Relaxed structures: Ni5In

In Ni5In, the spins of the Ni atoms were started parallel, alternating in sign from one plane of Ni to the next, or absent. The atoms, the lattice and the sizes of the moments relaxed in each state.

Ni5In (Cmmm), spins ferromagnetic, relaxed in r2SCAN (VASP) (doubtful):
{"group": "Cmmm", "cell": {"a": 3.663, "b": 10.809, "c": 3.628}, "sites": [["In", "2c", 0, 0.5, 0.5], ["Ni", "2a", 0, 0, 0], ["Ni", "4i", 0, 0.3238, 0], ["Ni", "4j", 0, 0.174, 0.5]]}

Ni5In (Cmmm), spins alternating (100) planes, relaxed in PBEsol (VASP):
{"group": "Cmmm", "cell": {"a": 3.63, "b": 10.691, "c": 3.629}, "sites": [["In", "2c", 0, 0.5, 0.5], ["Ni", "2a", 0, 0, 0], ["Ni", "4i", 0, 0.3244, 0], ["Ni", "4j", 0, 0.1745, 0.5]]}

Ni5In (Cmmm), spins alternating (100) planes, relaxed in r2SCAN (VASP):
{"group": "Cmmm", "cell": {"a": 3.664, "b": 10.725, "c": 3.632}, "sites": [["In", "2c", 0, 0.5, 0.5], ["Ni", "2a", 0, 0, 0], ["Ni", "4i", 0, 0.3245, 0], ["Ni", "4j", 0, 0.1738, 0.5]]}

Ni5In (Cmmm), no spin, relaxed in PBEsol (VASP):
{"group": "Cmmm", "cell": {"a": 3.63, "b": 10.693, "c": 3.628}, "sites": [["In", "2c", 0, 0.5, 0.5], ["Ni", "2a", 0, 0, 0], ["Ni", "4i", 0, 0.3244, 0], ["Ni", "4j", 0, 0.1746, 0.5]]}

Ni5In (Cmmm), no spin, relaxed in r2SCAN (VASP):
{"group": "Cmmm", "cell": {"a": 3.65, "b": 10.722, "c": 3.641}, "sites": [["In", "2c", 0, 0.5, 0.5], ["Ni", "2a", 0, 0, 0], ["Ni", "4i", 0, 0.3242, 0], ["Ni", "4j", 0, 0.1746, 0.5]]}
